Relaxed structures: BaCuBiAs

One point defect at a time was put into BaCuBiAs: As-on-Cu antisite; Ba vacancy; Bi vacancy. The perfect cell has 32 atoms. Its lattice was held, and the atoms relaxed.

BaCuBiAs (P4/nmm), relaxed in r2SCAN:
{"group": "P4/nmm", "origin": 2, "cell": {"a": 4.404, "c": 11.46}, "sites": [["As", "2c", 0.25, 0.25, 0.8945], ["Ba", "2c", 0.25, 0.25, 0.2269], ["Bi", "2b", 0.25, 0.75, 0.5], ["Cu", "2a", 0.25, 0.75, 0]]}

BaCuBiAs (P4/nmm), relaxed in r2SCAN+D4:
{"group": "P4/nmm", "origin": 2, "cell": {"a": 4.389, "c": 11.378}, "sites": [["As", "2c", 0.25, 0.25, 0.8937], ["Ba", "2c", 0.25, 0.25, 0.2276], ["Bi", "2b", 0.25, 0.75, 0.5], ["Cu", "2a", 0.25, 0.75, 0]]}

A neutral As-on-Cu antisite in BaCuBiAs (P4/nmm), 32-atom cell, relaxed in r2SCAN:
{"group": "I-4m2", "cell": {"a": 8.808, "c": 22.92}, "sites": [["As", "2a", 0, 0, 0], ["As", "8i", 0, 0.248, 0.5556], ["As", "8i", 0, 0.2636, 0.0525], ["Ba", "8i", 0, 0.2472, 0.3853], ["Ba", "8i", 0, 0.2497, 0.8851], ["Bi", "2c", 0, 0.5, 0.25], ["Bi", "2d", 0, 0.5, 0.75], ["Bi", "4e", 0, 0, 0.2492], ["Bi", "8h", 0.2497, 0.2503, 0.25], ["Cu", "2b", 0, 0, 0.5], ["Cu", "4f", 0, 0.5, 0.5048], ["Cu", "8g", 0.2411, 0.2411, 0.5]]}

A neutral As-on-Cu antisite in BaCuBiAs (P4/nmm), 32-atom cell, relaxed in PBEsol:
{"group": "I-4m2", "cell": {"a": 8.721, "c": 22.436}, "sites": [["As", "2b", 0, 0, 0.5], ["As", "8i", 0, 0.2486, 0.0561], ["As", "8i", 0, 0.2655, 0.555], ["Ba", "8i", 0, 0.2466, 0.8864], ["Ba", "8i", 0, 0.2492, 0.3857], ["Bi", "2c", 0, 0.5, 0.25], ["Bi", "2d", 0, 0.5, 0.75], ["Bi", "4e", 0, 0, 0.25], ["Bi", "8h", 0.2497, 0.2503, 0.75], ["Cu", "2a", 0, 0, 0], ["Cu", "4f", 0, 0.5, 0.0042], ["Cu", "8g", 0.2449, 0.2449, 0]]}

A neutral As-on-Cu antisite in BaCuBiAs (P4/nmm), 32-atom cell, relaxed in r2SCAN+D4:
{"group": "I-4m2", "cell": {"a": 8.777, "c": 22.756}, "sites": [["As", "2a", 0, 0, 0], ["As", "8i", 0, 0.2482, 0.556], ["As", "8i", 0, 0.2636, 0.0533], ["Ba", "8i", 0, 0.2469, 0.385], ["Ba", "8i", 0, 0.2497, 0.8848], ["Bi", "2c", 0, 0.5, 0.25], ["Bi", "2d", 0, 0.5, 0.75], ["Bi", "4e", 0, 0, 0.2491], ["Bi", "8h", 0.2498, 0.2502, 0.25], ["Cu", "2b", 0, 0, 0.5], ["Cu", "4f", 0, 0.5, 0.5046], ["Cu", "8g", 0.2416, 0.2416, 0.5]]}

A neutral Ba vacancy in BaCuBiAs (P4/nmm), 32-atom cell, relaxed in r2SCAN:
{"group": "I4mm", "cell": {"a": 8.808, "c": 22.92}, "sites": [["As", "2a", 0, 0, 0.4466], ["As", "2a", 0, 0, 0.9423], ["As", "4b", 0, 0.5, 0.4507], ["As", "8c", 0.2485, 0.2485, 0.5509], ["Ba", "2a", 0, 0, 0.6139], ["Ba", "4b", 0, 0.5, 0.1124], ["Ba", "8c", 0.2492, 0.2492, 0.8871], ["Bi", "8d", 0, 0.248, 0.2478], ["Bi", "8d", 0, 0.2526, 0.751], ["Cu", "8d", 0, 0.2334, 0.0028], ["Cu", "8d", 0, 0.2461, 0.4999]]}

A neutral Ba vacancy in BaCuBiAs (P4/nmm), 32-atom cell, relaxed in PBEsol:
{"group": "I4mm", "cell": {"a": 8.721, "c": 22.436}, "sites": [["As", "2a", 0, 0, 0.445], ["As", "2a", 0, 0, 0.9404], ["As", "4b", 0, 0.5, 0.4506], ["As", "8c", 0.2489, 0.2489, 0.5523], ["Ba", "2a", 0, 0, 0.614], ["Ba", "4b", 0, 0.5, 0.1119], ["Ba", "8c", 0.2496, 0.2496, 0.8875], ["Bi", "8d", 0, 0.2477, 0.2465], ["Bi", "8d", 0, 0.2522, 0.7517], ["Cu", "8d", 0, 0.2329, 0.0026], ["Cu", "8d", 0, 0.2448, 0.5001]]}

A neutral Ba vacancy in BaCuBiAs (P4/nmm), 32-atom cell, relaxed in r2SCAN+D4:
{"group": "I4mm", "cell": {"a": 8.777, "c": 22.756}, "sites": [["As", "2a", 0, 0, 0.4463], ["As", "2a", 0, 0, 0.9417], ["As", "4b", 0, 0.5, 0.4504], ["As", "8c", 0.2488, 0.2488, 0.5517], ["Ba", "2a", 0, 0, 0.6146], ["Ba", "4b", 0, 0.5, 0.1127], ["Ba", "8c", 0.2494, 0.2494, 0.8867], ["Bi", "8d", 0, 0.2476, 0.2466], ["Bi", "8d", 0, 0.2525, 0.7514], ["Cu", "8d", 0, 0.2331, 0.003], ["Cu", "8d", 0, 0.2461, 0.5001]]}

A neutral Bi vacancy in BaCuBiAs (P4/nmm), 32-atom cell, relaxed in r2SCAN:
{"group": "I-4m2", "cell": {"a": 8.808, "c": 22.92}, "sites": [["As", "8i", 0, 0.2502, 0.5529], ["As", "8i", 0, 0.2502, 0.0526], ["Ba", "8i", 0, 0.2493, 0.3847], ["Ba", "8i", 0, 0.2498, 0.8873], ["Bi", "2c", 0, 0.5, 0.25], ["Bi", "4e", 0, 0, 0.2463], ["Bi", "8h", 0.2385, 0.2615, 0.75], ["Cu", "2a", 0, 0, 0], ["Cu", "2b", 0, 0, 0.5], ["Cu", "4f", 0, 0.5, 0.0006], ["Cu", "8g", 0.249, 0.249, 0.5]]}

A neutral Bi vacancy in BaCuBiAs (P4/nmm), 32-atom cell, relaxed in PBEsol:
{"group": "I-4m2", "cell": {"a": 8.721, "c": 22.436}, "sites": [["As", "8i", 0, 0.2499, 0.8037], ["As", "8i", 0, 0.25, 0.3039], ["Ba", "8i", 0, 0.2486, 0.138], ["Ba", "8i", 0, 0.251, 0.6349], ["Bi", "2b", 0, 0, 0.5], ["Bi", "4f", 0, 0.5, 0.0062], ["Bi", "8g", 0.2368, 0.2368, 0], ["Cu", "2c", 0, 0.5, 0.25], ["Cu", "2d", 0, 0.5, 0.75], ["Cu", "4e", 0, 0, 0.251], ["Cu", "8h", 0.2494, 0.2506, 0.75]]}

A neutral Bi vacancy in BaCuBiAs (P4/nmm), 32-atom cell, relaxed in r2SCAN+D4:
{"group": "I-4m2", "cell": {"a": 8.777, "c": 22.756}, "sites": [["As", "8i", 0, 0.2501, 0.5533], ["As", "8i", 0, 0.2501, 0.053], ["Ba", "8i", 0, 0.2493, 0.3842], ["Ba", "8i", 0, 0.2504, 0.8869], ["Bi", "2c", 0, 0.5, 0.25], ["Bi", "4e", 0, 0, 0.2461], ["Bi", "8h", 0.2373, 0.2627, 0.75], ["Cu", "2a", 0, 0, 0], ["Cu", "2b", 0, 0, 0.5], ["Cu", "4f", 0, 0.5, 0.0006], ["Cu", "8g", 0.2491, 0.2491, 0.5]]}
